Monoclinic MgCd5S2Se4 from first principles

MgCd5S2Se4 was derived from MgZn5S2Se4 (Cm; itself made from ZnSe by substitution) by replacing Zn by Cd.

Structure relaxed by HSE06 in the program VASP. Relaxed separately: r2SCAN (VASP) and the machine-learned potential PET-OMAD-S.

Computing times, on virtual CPUs of a shared Intel Xeon server
Method | k-points | One run
HSE06 (VASP) | 3×2×3 | 5.3 min on 16 CPUs
r2SCAN (VASP) | 7×4×7 | 5 min on 16 CPUs
PBE0 (VASP) | 4×2×4 | 10 min on 16 CPUs
PET-OMAD-S | n/a | under 1 s on 1 CPU
One run is the wall time to compute the 12-atom cell from scratch, at fixed geometry with those k-points, plus any analysis of its bands, orbitals and charges, which differs between methods. Semilocal runs correct the energies, forces and stresses of HSE06 (VASP) for a coarse k-mesh, and a single run's time leaves them out.

The formation energy's elemental references include the S8 molecule. The HSE06 k-mesh is coarse, which can put its gap about 0.1 eV off.

data_MgCd5S2Se4
_symmetry_space_group_name_H-M 'Cm'
_symmetry_Int_Tables_number 8
_cell_length_a 22.226
_cell_length_b 4.259
_cell_length_c 6.922
_cell_angle_alpha 90
_cell_angle_beta 90.13
_cell_angle_gamma 90
loop_
_atom_site_label
_atom_site_fract_x
_atom_site_fract_y
_atom_site_fract_z
Mg1 0.227 0 0.4908
S1 0.7722 0 0.6146
S2 0.2248 0 0.132
Cd1 0.1166 0 0.0076
Cd2 0.5575 0 0.5085
Cd3 0.7724 0 0.9878
Cd4 0.4438 0 0.0055
Cd5 0.8826 0 0.5074
Se1 0.1185 0 0.6238
Se2 0.5568 0 0.1255
Se3 0.4434 0 0.6232
Se4 0.8843 0 0.1235

Property | HSE06 | r2SCAN | PET-OMAD-S
Band gap (eV) | 1.88 | 1.39 | n/a
Formation energy (eV/atom) | −0.870 | −0.895 | −0.706
Volume per atom (Å³) | 27.30 | 27.21 | 26.57
Bulk modulus (GPa) | n/a | n/a | 53

In HSE06 the gap is direct; the valence edge is mainly Se p. Local-orbital PBEsol in the program GPAW disagrees on the band gap, giving 0.78 eV. PBE0 typically makes a semiconductor's gap 0.5 eV too wide. The hybrid PBE0 in the program VASP disagrees on the band gap, giving 2.46 eV.

At 0 K, PET-OMAD-S finds no imaginary vibration in a supercell of 48 atoms.